Relaxed structures: Fe2Si5

Biaxial strain was applied to Fe2Si5 in the (001) plane. Positive strain is tensile. The atoms and the rest of the lattice relaxed, so that the only stress is the imposed one.

Fe2Si5 (P4/mmm), relaxed in PBE (Quantum ESPRESSO):
{"group": "P4/mmm", "cell": {"a": 2.683, "c": 25.702}, "sites": [["Fe", "2g", 0, 0, 0.1997], ["Fe", "2g", 0, 0, 0.3997], ["Si", "2h", 0.5, 0.5, 0.0504], ["Si", "2h", 0.5, 0.5, 0.143], ["Si", "2h", 0.5, 0.5, 0.2536], ["Si", "2h", 0.5, 0.5, 0.3448], ["Si", "2h", 0.5, 0.5, 0.4545]]}

Fe2Si5 (P4/mmm), -3% biaxial strain in the (001) plane, relaxed in PBE (Quantum ESPRESSO):
{"group": "P4/mmm", "cell": {"a": 2.603, "c": 26.045}, "sites": [["Fe", "2g", 0, 0, 0.1997], ["Fe", "2g", 0, 0, 0.3997], ["Si", "2h", 0.5, 0.5, 0.0507], ["Si", "2h", 0.5, 0.5, 0.1426], ["Si", "2h", 0.5, 0.5, 0.2541], ["Si", "2h", 0.5, 0.5, 0.3442], ["Si", "2h", 0.5, 0.5, 0.455]]}

Fe2Si5 (P4/mmm), -1.5% biaxial strain in the (001) plane, relaxed in PBE (Quantum ESPRESSO):
{"group": "P4/mmm", "cell": {"a": 2.643, "c": 25.865}, "sites": [["Fe", "2g", 0, 0, 0.1996], ["Fe", "2g", 0, 0, 0.3997], ["Si", "2h", 0.5, 0.5, 0.0504], ["Si", "2h", 0.5, 0.5, 0.1427], ["Si", "2h", 0.5, 0.5, 0.2537], ["Si", "2h", 0.5, 0.5, 0.3444], ["Si", "2h", 0.5, 0.5, 0.4547]]}

Fe2Si5 (P4/mmm), +1.5% biaxial strain in the (001) plane, relaxed in PBE (Quantum ESPRESSO):
{"group": "P4/mmm", "cell": {"a": 2.723, "c": 25.554}, "sites": [["Fe", "2g", 0, 0, 0.2], ["Fe", "2g", 0, 0, 0.3998], ["Si", "2h", 0.5, 0.5, 0.0503], ["Si", "2h", 0.5, 0.5, 0.1435], ["Si", "2h", 0.5, 0.5, 0.2535], ["Si", "2h", 0.5, 0.5, 0.3452], ["Si", "2h", 0.5, 0.5, 0.4542]]}

Fe2Si5 (P4/mmm), +3% biaxial strain in the (001) plane, relaxed in PBE (Quantum ESPRESSO):
{"group": "P4/mmm", "cell": {"a": 2.764, "c": 25.4}, "sites": [["Fe", "2g", 0, 0, 0.2], ["Fe", "2g", 0, 0, 0.3998], ["Si", "2h", 0.5, 0.5, 0.0502], ["Si", "2h", 0.5, 0.5, 0.1437], ["Si", "2h", 0.5, 0.5, 0.2533], ["Si", "2h", 0.5, 0.5, 0.3455], ["Si", "2h", 0.5, 0.5, 0.454]]}

Fe2Si5 (P4/mmm), +3% biaxial strain in the (001) plane, other dimensions held, relaxed in PBE (Quantum ESPRESSO):
{"group": "P4/mmm", "cell": {"a": 2.764, "c": 25.699}, "sites": [["Fe", "2g", 0, 0, 0.2014], ["Fe", "2g", 0, 0, 0.4003], ["Si", "2h", 0.5, 0.5, 0.0516], ["Si", "2h", 0.5, 0.5, 0.1451], ["Si", "2h", 0.5, 0.5, 0.2543], ["Si", "2h", 0.5, 0.5, 0.3461], ["Si", "2h", 0.5, 0.5, 0.4542]]}
